Computed properties of Y2Sc4Sn3O2 (I4/mmm)

The starting structure is a calculated one from the Alexandria database (agm004489255).

We optimised the atoms and lattice with plane-wave r2SCAN in our DFT code, keeping the symmetry. We then ran the hybrid HSE06 (our DFT code) on the result. For comparison we relaxed it with PBEsol (our DFT code) and the machine-learned potential MACE-MPA-0.

Computing times, on virtual CPUs of a shared AMD EPYC server
Method | k-points | One run
r2SCAN (our DFT code) | 8×8×8 | 90 s on 1 CPU
r2SCAN (VASP) | 8×8×8 | not given
PBEsol (our DFT code) | 8×8×8 | 57 s on 1 CPU
r2SCAN+D3(BJ) (our DFT code) | 8×8×8 | 80 s on 1 CPU
HISS (our DFT code) | 8×8×8 | 66 s on 16 CPUs
HSE06 (our DFT code) | 8×8×8 | 72 s on 16 CPUs
MACE-MPA-0 | n/a | under 1 s on 1 CPU
One run is the wall time to compute the 11-atom cell from scratch, at fixed geometry with those k-points, plus any analysis of its bands, orbitals and charges, which differs between methods.

HSE06 tends to make a metal's bands too wide and its moments too large, so a GGA is often nearer to measurement. The density of states is a broadened average over interpolated bands, and can be 20% or more from the value at the Fermi level itself.

The crystal is tetragonal (I4/mmm). Its primitive cell in POSCAR format:
Y2Sc4Sn3O2
1.0
0 -4.3792 0
-4.3792 0 0
2.1896 -2.1896 -12.1097
O Sc Y Sn
2 4 2 3
Direct
0.4073 0.5927 0.1854
0.5927 0.4073 0.8146
0.5818 0.9182 0.8364
0.4182 0.0818 0.1636
0.0818 0.4182 0.8364
0.9182 0.5818 0.1636
0.3073 0.6927 0.3853
0.6927 0.3073 0.6147
0 0 0
0.1743 0.8257 0.6514
0.8257 0.1743 0.3486

Property | r2SCAN | HSE06 | PBEsol | MACE-MPA-0
Formation energy (eV/atom) | −1.731 | n/a | −1.649 | −1.611
Volume per atom (Å³) | 21.11 | n/a | 20.49 | 21.46
Bulk modulus (GPa) | n/a | n/a | 90 | 82
Density of states within 0.4 eV of E_F (states/eV per atom) | 0.51 | 0.43 | 0.52 | n/a
Shear modulus (GPa) | n/a | n/a | 55 | 50
Debye temperature from elasticity (K) | n/a | n/a | 381 | 368
Highest phonon at Γ (cm⁻¹) | n/a | n/a | 392 | 319

It has no band gap in r2SCAN, and the states at the Fermi level are mainly Sc d and Y d. It has none in HISS or HSE06 either.

At 0 K, PBEsol finds no imaginary vibration at the zone centre.